Relaxed structures: HfPtGe

Hydrostatic pressure was applied to HfPtGe. The atoms and the lattice relaxed at each pressure.

HfPtGe (F-43m), relaxed in r2SCAN (VASP):
{"group": "F-43m", "cell": {"a": 6.127}, "sites": [["Ge", "4b", 0, 0, 0.5], ["Hf", "4a", 0, 0, 0], ["Pt", "4c", 0.25, 0.25, 0.25]]}

HfPtGe (F-43m), relaxed in SCAN (GPAW):
{"group": "F-43m", "cell": {"a": 6.075}, "sites": [["Ge", "4b", 0, 0, 0.5], ["Hf", "4a", 0, 0, 0], ["Pt", "4c", 0.25, 0.25, 0.25]]}

HfPtGe (F-43m), at 5 GPa, relaxed in r2SCAN (VASP):
{"group": "F-43m", "cell": {"a": 6.07}, "sites": [["Ge", "4b", 0, 0, 0.5], ["Hf", "4a", 0, 0, 0], ["Pt", "4c", 0.25, 0.25, 0.25]]}

HfPtGe (F-43m), at 5 GPa, relaxed in PBEsol (VASP):
{"group": "F-43m", "cell": {"a": 6.043}, "sites": [["Ge", "4b", 0, 0, 0.5], ["Hf", "4a", 0, 0, 0], ["Pt", "4c", 0.25, 0.25, 0.25]]}

HfPtGe (F-43m), at 5 GPa, relaxed in LDA (GPAW):
{"group": "F-43m", "cell": {"a": 6.004}, "sites": [["Ge", "4b", 0, 0, 0.5], ["Hf", "4a", 0, 0, 0], ["Pt", "4c", 0.25, 0.25, 0.25]]}

HfPtGe (F-43m), at 5 GPa, relaxed in SCAN (GPAW):
{"group": "F-43m", "cell": {"a": 6.021}, "sites": [["Ge", "4b", 0, 0, 0.5], ["Hf", "4a", 0, 0, 0], ["Pt", "4c", 0.25, 0.25, 0.25]]}

HfPtGe (F-43m), at 10 GPa, relaxed in r2SCAN (VASP):
{"group": "F-43m", "cell": {"a": 6.02}, "sites": [["Ge", "4b", 0, 0, 0.5], ["Hf", "4a", 0, 0, 0], ["Pt", "4c", 0.25, 0.25, 0.25]]}

HfPtGe (F-43m), at 10 GPa, relaxed in PBEsol (VASP):
{"group": "F-43m", "cell": {"a": 5.993}, "sites": [["Ge", "4b", 0, 0, 0.5], ["Hf", "4a", 0, 0, 0], ["Pt", "4c", 0.25, 0.25, 0.25]]}

HfPtGe (F-43m), at 10 GPa, relaxed in LDA (GPAW):
{"group": "F-43m", "cell": {"a": 5.956}, "sites": [["Ge", "4b", 0, 0, 0.5], ["Hf", "4a", 0, 0, 0], ["Pt", "4c", 0.25, 0.25, 0.25]]}

HfPtGe (F-43m), at 10 GPa, relaxed in SCAN (GPAW):
{"group": "F-43m", "cell": {"a": 5.973}, "sites": [["Ge", "4b", 0, 0, 0.5], ["Hf", "4a", 0, 0, 0], ["Pt", "4c", 0.25, 0.25, 0.25]]}

HfPtGe (F-43m), at 15 GPa, relaxed in r2SCAN (VASP):
{"group": "F-43m", "cell": {"a": 5.975}, "sites": [["Ge", "4b", 0, 0, 0.5], ["Hf", "4a", 0, 0, 0], ["Pt", "4c", 0.25, 0.25, 0.25]]}

HfPtGe (F-43m), at 15 GPa, relaxed in PBEsol (VASP):
{"group": "F-43m", "cell": {"a": 5.948}, "sites": [["Ge", "4b", 0, 0, 0.5], ["Hf", "4a", 0, 0, 0], ["Pt", "4c", 0.25, 0.25, 0.25]]}

HfPtGe (F-43m), at 15 GPa, relaxed in LDA (GPAW):
{"group": "F-43m", "cell": {"a": 5.913}, "sites": [["Ge", "4b", 0, 0, 0.5], ["Hf", "4a", 0, 0, 0], ["Pt", "4c", 0.25, 0.25, 0.25]]}

HfPtGe (F-43m), at 15 GPa, relaxed in SCAN (GPAW):
{"group": "F-43m", "cell": {"a": 5.93}, "sites": [["Ge", "4b", 0, 0, 0.5], ["Hf", "4a", 0, 0, 0], ["Pt", "4c", 0.25, 0.25, 0.25]]}
